Relaxed structures: Ge3Si3N8

In Ge3Si3N8, one N atom in 16 (next to 2 Ge and 1 Si) was replaced by C, O or S. All runs used one cell of 28 atoms, in which the atoms and the lattice relaxed.

Ge3Si3N8 (R3), relaxed in PBE (GPAW):
{"group": "R3", "cell": {"a": 9.473, "c": 5.817}, "sites": [["Ge", "9b", 0.1672, 0.4553, 0.0834], ["N", "3a", 0, 0, 0.4406], ["N", "3a", 0, 0, 0.9409], ["N", "9b", 0.1397, 0.7898, 0.842], ["N", "9b", 0.1516, 0.3563, 0.3649], ["Si", "9b", 0.1667, 0.7068, 0.5826]]}

C substituting for N (next to 2 Ge and 1 Si) in Ge3Si3N8 (R3), 1 in 16, spin-polarized, relaxed in PBE (GPAW):
28
Lattice="-4.7358 -2.7309 3.9302 0.0457 -5.4928 -3.8962 4.7272 -2.7788 3.886" pbc="T T T"
N 0.044 -5.493 -3.539
N 0.018 -5.467 -0.627
Ge -1.199 -6.831 -0.461
Ge 1.798 -5.874 -0.496
Ge -0.556 -3.741 -0.494
Si -4.107 -6.52 0.537
Si 1.179 -1.368 0.495
N 2.052 -7.142 0.898
N 0.362 -2.889 0.892
N -2.403 -6.467 0.96
Ge 3.544 -4.15 1.447
Ge -0.526 -9.274 1.515
Ge -2.92 -3.104 1.473
N 4.481 -5.724 1.748
N -2.373 -9.308 1.817
N -2.093 -1.471 1.771
N 0.026 -5.523 2.29
Si 0.639 -3.819 2.397
Si 1.176 -6.902 2.452
Si -1.74 -5.824 2.469
N 2.348 -3.797 2.85
N 0.359 -8.398 2.923
N -2.582 -4.301 2.917
N -2.055 -6.992 3.736
N 2.342 -6.566 3.71
C -0.256 -2.941 3.735
Si 2.954 -3.115 4.374
N 0.016 -5.526 5.274

O substituting for N (next to 2 Ge and 1 Si) in Ge3Si3N8 (R3), 1 in 16, spin-polarized, relaxed in PBE (GPAW):
28
Lattice="-4.73 -2.6938 3.8731 0.0694 -5.5819 -3.9255 4.7555 -2.7886 3.8373" pbc="T T T"
N 0.065 -5.563 -3.575
N 0.046 -5.521 -0.697
Ge 1.836 -5.916 -0.566
Ge -1.206 -6.896 -0.458
Ge -0.537 -3.791 -0.505
Si 3.043 -8.671 0.397
Si 1.175 -1.368 0.472
N 2.114 -7.189 0.808
N -2.453 -6.396 0.921
N 0.354 -2.903 0.916
Ge 3.577 -4.202 1.402
Ge -2.902 -3.088 1.426
N -2.307 -9.3 1.666
N 4.494 -5.776 1.687
N -2.107 -1.446 1.754
N 0.048 -5.562 2.209
Si 1.219 -6.94 2.339
Si 0.706 -3.907 2.344
Si -1.749 -5.806 2.406
N 0.385 -8.445 2.776
N 2.395 -3.789 2.788
N -2.593 -4.295 2.856
N 2.373 -6.572 3.61
N -2.037 -6.994 3.651
O -0.028 -3.198 3.673
Si 0.633 -9.324 4.311
N 0.05 -5.534 5.167
Ge -0.536 -3.814 5.338

S substituting for N (next to 2 Ge and 1 Si) in Ge3Si3N8 (R3), 1 in 16, relaxed in PBE (GPAW):
28
Lattice="-4.8072 -2.7723 3.9856 0.0082 -5.597 -4.0117 4.7311 -2.7389 3.9162" pbc="T T T"
N 0.004 -5.616 -3.636
Ge -1.629 -6.365 -0.682
N 0.008 -5.456 -0.652
Ge 1.766 -5.942 -0.531
Ge -0.557 -3.725 -0.528
Si -4.228 -6.678 0.588
N 2.098 -7.207 0.869
N 0.388 -2.928 0.875
N -2.53 -6.606 1.018
Ge -2.965 -3.199 1.487
Ge -0.641 -9.458 1.629
N 4.446 -5.732 1.72
N -2.126 -1.566 1.656
N -2.493 -9.45 1.811
N 0.001 -5.627 2.285
Si 0.682 -3.964 2.29
Si 1.197 -7.033 2.423
Si -1.818 -5.916 2.48
N 2.357 -3.827 2.809
N 0.329 -8.536 2.944
N -2.707 -4.421 2.936
N -2.085 -7.104 3.732
N 2.324 -6.649 3.738
S -0.347 -2.788 3.74
Si 2.937 -3.111 4.36
Si -3.603 -4.158 4.48
N -0.044 -5.559 5.314
Ge -1.254 -6.929 5.375
